Relaxed structures: Ba2SbTaO6

In Ba2SbTaO6 at 6 GPa, every Ba atom was replaced by Ca, Sr or Pb. Each began in the structure of Ba2SbTaO6, and the atoms and the lattice relaxed at 6 GPa within its symmetry.

Ba2SbTaO6 (R-3), at 6 GPa, relaxed in PBEsol (VASP):
{"group": "R-3", "cell": {"a": 5.943, "c": 14.22}, "sites": [["Ba", "6c", 0, 0, 0.2503], ["O", "18f", 0.0246, 0.5674, 0.2465], ["Sb", "3a", 0, 0, 0], ["Ta", "3b", 0, 0, 0.5]]}

Ba2SbTaO6 (R-3), at 6 GPa, relaxed in rev-vdW-DF2 (CP2K):
{"group": "R-3", "cell": {"a": 6.006, "c": 14.468}, "sites": [["Ba", "6c", 0, 0, 0.2502], ["O", "18f", 0.0263, 0.5584, 0.245], ["Sb", "3a", 0, 0, 0], ["Ta", "3b", 0, 0, 0.5]]}

Ca2SbTaO6 (R-3), at 6 GPa, relaxed in r2SCAN (VASP):
{"group": "R-3", "cell": {"a": 5.767, "c": 13.616}, "sites": [["Ca", "6c", 0, 0, 0.2666], ["O", "18f", 0.0359, 0.6259, 0.2516], ["Sb", "3a", 0, 0, 0], ["Ta", "3b", 0, 0, 0.5]]}

Ca2SbTaO6 (R-3), at 6 GPa, relaxed in PBEsol (VASP):
{"group": "R-3", "cell": {"a": 5.741, "c": 13.598}, "sites": [["Ca", "6c", 0, 0, 0.2684], ["O", "18f", 0.0365, 0.6286, 0.2519], ["Sb", "3a", 0, 0, 0], ["Ta", "3b", 0, 0, 0.5]]}

Sr2SbTaO6 (R-3), at 6 GPa, relaxed in r2SCAN (VASP):
{"group": "R-3", "cell": {"a": 5.887, "c": 13.805}, "sites": [["O", "18f", 0.0289, 0.5973, 0.2489], ["Sb", "3a", 0, 0, 0], ["Sr", "6c", 0, 0, 0.2538], ["Ta", "3b", 0, 0, 0.5]]}

Sr2SbTaO6 (R-3), at 6 GPa, relaxed in PBEsol (VASP):
{"group": "R-3", "cell": {"a": 5.869, "c": 13.721}, "sites": [["O", "18f", 0.0296, 0.6007, 0.2493], ["Sb", "3a", 0, 0, 0], ["Sr", "6c", 0, 0, 0.2545], ["Ta", "3b", 0, 0, 0.5]]}

Pb2SbTaO6 (R-3), at 6 GPa, relaxed in r2SCAN (VASP):
{"group": "R-3", "cell": {"a": 5.964, "c": 13.631}, "sites": [["O", "18f", 0.0376, 0.6003, 0.2527], ["Pb", "6c", 0, 0, 0.2587], ["Sb", "3a", 0, 0, 0], ["Ta", "3b", 0, 0, 0.5]]}

Pb2SbTaO6 (R-3), at 6 GPa, relaxed in PBEsol (VASP):
{"group": "R-3", "cell": {"a": 5.95, "c": 13.511}, "sites": [["O", "18f", 0.0378, 0.6036, 0.253], ["Pb", "6c", 0, 0, 0.2579], ["Sb", "3a", 0, 0, 0], ["Ta", "3b", 0, 0, 0.5]]}

Pb2SbTaO6 (R-3), at 6 GPa, relaxed in rev-vdW-DF2 (CP2K):
{"group": "R-3", "cell": {"a": 6.024, "c": 13.779}, "sites": [["O", "18f", 0.0395, 0.6002, 0.2509], ["Pb", "6c", 0, 0, 0.2571], ["Sb", "3a", 0, 0, 0], ["Ta", "3b", 0, 0, 0.5]]}
